Relaxed structures: Sc2Al3BN6

In Sc2Al3BN6, every Sc atom was replaced by Y or In. Each began in the structure of Sc2Al3BN6, and the atoms and the lattice relaxed within its symmetry.

Y2Al3BN6 (P3m1), held on the lattice of Sc2Al3BN6, relaxed in PBE:
{"group": "P3m1", "cell": {"a": 3.178, "c": 15.36}, "sites": [["Al", "1a", 0, 0, 0.1805], ["Al", "1c", "2/3", "1/3", 0.0278], ["Al", "1c", "2/3", "1/3", 0.3339], ["B", "1a", 0, 0, 0.4826], ["N", "1a", 0, 0, 0.3002], ["N", "1a", 0, 0, 0.576], ["N", "1a", 0, 0, 0.9924], ["N", "1c", "2/3", "1/3", 0.1474], ["N", "1c", "2/3", "1/3", 0.4547], ["N", "1c", "2/3", "1/3", 0.7807], ["Y", "1a", 0, 0, 0.8465], ["Y", "1c", "2/3", "1/3", 0.6372]]}
